Monoclinic CaGaP2O8 from first principles

This crystal was derived from BaGaP2O8 (C2/m) by replacing Ba by Ca.

How was it computed?
r2SCAN: meta-GGA DFT (VASP), gave the structure
PBEsol: plane-wave DFT (VASP), relaxed for itself
MACE-MPA-0: machine-learned potential, relaxed for itself

Computing times, on virtual CPUs of a shared Intel Xeon server
Method | k-points | One run
r2SCAN (VASP) | 7×7×4 | 3.7 min on 4 CPUs
PBEsol (VASP) | 7×7×4 | 2.8 min on 2 CPUs
LAK (VASP) | 7×7×4 | 4.4 min on 4 CPUs
MACE-MPA-0 | n/a | under 1 s on 1 CPU
One run is the wall time to compute the 12-atom cell from scratch, at fixed geometry with those k-points, plus any analysis of its bands, orbitals and charges, which differs between methods.

The formation energy's elemental references include orthorhombic P. Optical values are for the mean permittivity over polarisations, from direct transitions, broadened by 0.1 eV or more, and lack excitons, local fields and phonons. They have a k-mesh of their own (10×10×6), which can leave them a few per cent off. In tests on transparent crystals, the index at 589 nm was typically 11% too high in PBEsol and 6% too high in r2SCAN. In tests on known crystals, the index and extinction at 193 nm were typically 0.1 off, and at times 0.6. The density of states is a broadened average over interpolated bands, and can be 20% or more from the value at the Fermi level itself.

Where are the atoms?
The crystal is monoclinic (C2/m). Its primitive cell in POSCAR format:
CaGaP2O8
1.0
3.9653 -2.5946 0.0841
3.9653 2.5946 0.0841
-0.3199 0 6.9652
O P Ga Ca
8 2 1 1
Direct
0.2377 0.2377 0.5535
0.7623 0.7623 0.4465
0.2876 0.2876 0.9209
0.7124 0.7124 0.0791
0.7704 0.2823 0.291
0.2296 0.7177 0.709
0.7177 0.2296 0.709
0.2823 0.7704 0.291
0.3631 0.3631 0.722
0.6369 0.6369 0.278
0 0 0.5
0 0 0

What is known of its stability?
At 0 K, MACE-MPA-0 finds it unstable, with imaginary vibration at the zone centre (down to 57i cm⁻¹).

What does the calculation predict?
Property | r2SCAN | PBEsol | MACE-MPA-0
Formation energy (eV/atom) | −2.477 | −2.336 | −2.411
Volume per atom (Å³) | 11.95 | 11.97 | 12.66
Reflectance at 589 nm (%) | 3.0 | 4.0 | n/a
Refractive index at 589 nm | 1.36 | 1.46 | n/a
Extinction coefficient at 193 nm | 0.00 | 0.17 | n/a
Bulk modulus (GPa) | n/a | n/a | 64
Density of states within 0.4 eV of E_F (states/eV per atom) | 0.56 | 0.57 | n/a

It has no band gap in r2SCAN, and the states at the Fermi level are mainly O p.